Relaxed structures: Mo3Al8

In Mo3Al8, one Al atom in 24 (site 1 of 4) was replaced by Ge or In. All runs used one cell of 33 atoms, in which the atoms and the lattice relaxed.

Ge substituting for Al (site 1 of 4) in Mo3Al8 (C2/m), 1 in 24, relaxed in r2SCAN:
33
Lattice="4.5767 -5.4645 -0.0013 -4.5767 -5.4645 0.0013 1.8927 0 -9.8383" pbc="T T T"
Al -0.767 -7.285 -8.948
Al 3.812 -5.464 -8.946
Al -0.767 -3.644 -8.948
Al 1.198 -9.108 -8.074
Al 1.198 -1.821 -8.074
Al 1.245 -5.464 -8.018
Al 3.072 -7.293 -7.102
Al -1.511 -5.464 -7.106
Al 3.072 -3.636 -7.102
Mo 0.371 -7.287 -6.484
Mo 4.95 -5.464 -6.482
Mo 0.371 -3.642 -6.484
Al 2.229 -9.113 -5.333
Al 2.237 -5.464 -5.328
Al 2.229 -1.816 -5.333
Al -0.343 -9.111 -4.515
Al -0.341 -5.464 -4.51
Al -0.343 -1.818 -4.515
Mo 1.518 -7.288 -3.352
Mo 1.518 -3.641 -3.352
Mo -3.057 -5.464 -3.323
Al -1.178 -7.29 -2.746
Al 3.402 -5.464 -2.736
Al -1.178 -3.639 -2.746
Al 0.655 -9.084 -1.787
Al 0.74 -5.464 -1.766
Al 0.655 -1.845 -1.787
Al 2.659 -7.282 -0.881
Ge -1.911 -5.464 -0.886
Al 2.659 -3.647 -0.881
Mo -0.01 -7.271 -0.006
Mo -4.56 -5.464 -0.013
Mo -0.01 -3.658 -0.006

Ge substituting for Al (site 1 of 4) in Mo3Al8 (C2/m), 1 in 24, relaxed in PBEsol:
33
Lattice="4.5727 -5.4482 -0.0004 -4.5727 -5.4482 0.0004 1.8893 0 -9.8254" pbc="T T T"
Al -0.771 -7.265 -8.936
Al 3.805 -5.448 -8.934
Al -0.771 -3.632 -8.936
Al 1.192 -9.08 -8.067
Al 1.192 -1.816 -8.067
Al 1.229 -5.448 -8.017
Al 3.067 -7.269 -7.091
Al -1.511 -5.448 -7.098
Al 3.067 -3.627 -7.091
Mo 0.369 -7.265 -6.471
Mo 4.946 -5.448 -6.469
Mo 0.369 -3.631 -6.471
Al 2.225 -9.085 -5.325
Al 2.23 -5.448 -5.32
Al 2.225 -1.811 -5.325
Al -0.34 -9.085 -4.51
Al -0.34 -5.448 -4.505
Al -0.34 -1.812 -4.51
Mo 1.516 -7.266 -3.352
Mo 1.516 -3.63 -3.352
Mo -3.055 -5.448 -3.323
Al -1.176 -7.27 -2.743
Al 3.399 -5.448 -2.731
Al -1.176 -3.626 -2.743
Al 0.666 -9.057 -1.776
Al 0.737 -5.448 -1.765
Al 0.666 -1.839 -1.776
Al 2.659 -7.261 -0.882
Ge -1.909 -5.448 -0.886
Al 2.659 -3.636 -0.882
Mo -0.011 -7.246 -0.007
Mo -4.556 -5.448 -0.015
Mo -0.011 -3.65 -0.007

In substituting for Al (site 1 of 4) in Mo3Al8 (C2/m), 1 in 24, relaxed in r2SCAN:
33
Lattice="4.6141 -5.4595 0.0075 -4.6141 -5.4595 -0.0075 1.8894 0 -9.8962" pbc="T T T"
Mo 1.936 -7.309 -9.866
Mo 6.464 -5.46 -9.879
Mo 1.936 -3.61 -9.866
Al -0.801 -7.311 -8.964
Al 3.835 -5.46 -9
Al -0.801 -3.608 -8.964
Al 1.186 -9.102 -8.112
Al 1.223 -5.46 -8.089
Al 1.186 -1.817 -8.112
Al -1.525 -5.46 -7.153
Al 3.088 -7.272 -7.136
Al 3.088 -3.647 -7.136
Mo 0.373 -7.279 -6.522
Mo 4.987 -5.46 -6.524
Mo 0.373 -3.64 -6.522
Al 2.233 -9.097 -5.371
Al 2.23 -5.46 -5.353
Al 2.233 -1.822 -5.371
Al -0.349 -9.123 -4.555
Al -0.349 -1.796 -4.555
Al -0.349 -5.46 -4.546
Mo 1.511 -7.279 -3.368
Mo -3.127 -5.46 -3.421
Mo 1.511 -3.64 -3.368
Al -1.196 -7.298 -2.82
Al -1.196 -3.621 -2.82
Al 3.407 -5.46 -2.739
Al 0.653 -9.092 -1.802
Al 0.763 -5.46 -1.751
Al 0.653 -1.827 -1.802
Al 2.684 -7.303 -0.878
In -1.921 -5.46 -0.882
Al 2.684 -3.616 -0.878

In substituting for Al (site 1 of 4) in Mo3Al8 (C2/m), 1 in 24, relaxed in PBEsol:
33
Lattice="4.6083 -5.4479 0.0096 -4.6083 -5.4479 -0.0096 1.8823 0 -9.8752" pbc="T T T"
Mo 6.451 -5.448 -9.856
Mo 1.928 -7.293 -9.845
Mo 1.928 -3.603 -9.845
Al 3.824 -5.448 -8.98
Al -0.805 -7.295 -8.947
Al -0.805 -3.601 -8.947
Al 1.179 -9.083 -8.098
Al 1.21 -5.448 -8.078
Al 1.179 -1.813 -8.098
Al 3.081 -7.255 -7.12
Al -1.526 -5.448 -7.138
Al 3.081 -3.64 -7.12
Mo 0.372 -7.263 -6.505
Mo 4.98 -5.448 -6.505
Mo 0.372 -3.633 -6.505
Al 2.226 -9.077 -5.358
Al 2.226 -1.819 -5.358
Al 2.222 -5.448 -5.34
Al -0.347 -9.104 -4.547
Al -0.349 -5.448 -4.537
Al -0.347 -1.792 -4.547
Mo 1.505 -7.264 -3.364
Mo -3.126 -5.448 -3.418
Mo 1.505 -3.632 -3.364
Al -1.198 -7.283 -2.813
Al -1.198 -3.613 -2.813
Al 3.401 -5.448 -2.732
Al 0.66 -9.073 -1.791
Al 0.66 -1.823 -1.791
Al 0.754 -5.448 -1.748
Al 2.681 -7.286 -0.877
In -1.919 -5.448 -0.882
Al 2.681 -3.61 -0.877
